Relaxed structures: HfTe2

In strained HfTe2, one Te atom in 18 was replaced by As or Bi. All runs used one cell of 27 atoms, in which the atoms and the lattice normal to the strained plane relaxed.

HfTe2 (P-3m1), under -2% of biaxial strain in the (0001) plane, relaxed in PBE+D3(BJ):
{"group": "P-3m1", "cell": {"a": 3.811, "c": 6.645}, "sites": [["Hf", "1a", 0, 0, 0], ["Te", "2d", "1/3", "2/3", 0.275]]}

HfTe2 (P-3m1), under -2% of biaxial strain in the (0001) plane, relaxed in r2SCAN+D3(BJ)-ATM:
{"group": "P-3m1", "cell": {"a": 3.811, "c": 6.959}, "sites": [["Hf", "1a", 0, 0, 0], ["Te", "2d", "1/3", "2/3", 0.2611]]}

As substituting for Te in HfTe2 (P-3m1), under -2% of biaxial strain in the (0001) plane, 1 in 18, relaxed in PBE+D3(BJ):
{"group": "R3m", "cell": {"a": 11.432, "c": 19.789}, "sites": [["As", "3a", 0, 0, 0.0301], ["Hf", "9b", 0.2134, 0.1067, 0.1092], ["Hf", "9b", 0.2218, 0.4436, 0.1107], ["Hf", "9b", 0.2222, 0.4444, 0.4441], ["Te", "3a", 0, 0, 0.3522], ["Te", "3a", 0, 0, 0.6851], ["Te", "9b", 0.1094, 0.5547, 0.8708], ["Te", "9b", 0.1099, 0.555, 0.5356], ["Te", "9b", 0.1109, 0.5555, 0.2028], ["Te", "18c", 0.0014, 0.3346, 0.6855]]}

Bi substituting for Te in HfTe2 (P-3m1), under -2% of biaxial strain in the (0001) plane, 1 in 18, relaxed in PBE+D3(BJ):
{"group": "R3m", "cell": {"a": 11.432, "c": 19.948}, "sites": [["Bi", "3a", 0, 0, 0.0113], ["Hf", "9b", 0.2221, 0.4442, 0.4437], ["Hf", "9b", 0.2222, 0.4443, 0.7793], ["Hf", "9b", 0.2222, 0.1111, 0.4451], ["Te", "3a", 0, 0, 0.3534], ["Te", "3a", 0, 0, 0.6858], ["Te", "9b", 0.1102, 0.5551, 0.2029], ["Te", "9b", 0.1107, 0.2215, 0.8691], ["Te", "9b", 0.1108, 0.5554, 0.8705], ["Te", "18c", 0.0005, 0.3319, 0.0196]]}

Bi substituting for Te in HfTe2 (P-3m1), under -2% of biaxial strain in the (0001) plane, 1 in 18, relaxed in r2SCAN+D3(BJ)-ATM:
{"group": "R3m", "cell": {"a": 11.432, "c": 20.879}, "sites": [["Bi", "3a", 0, 0, 0.0157], ["Hf", "9b", 0.2209, 0.1105, 0.1125], ["Hf", "9b", 0.2221, 0.4442, 0.4439], ["Hf", "9b", 0.2222, 0.1111, 0.445], ["Te", "3a", 0, 0, 0.358], ["Te", "3a", 0, 0, 0.6905], ["Te", "9b", 0.1103, 0.5551, 0.1983], ["Te", "9b", 0.1104, 0.5552, 0.8661], ["Te", "9b", 0.111, 0.2221, 0.8645], ["Te", "18c", 0.0006, 0.3317, 0.0242]]}
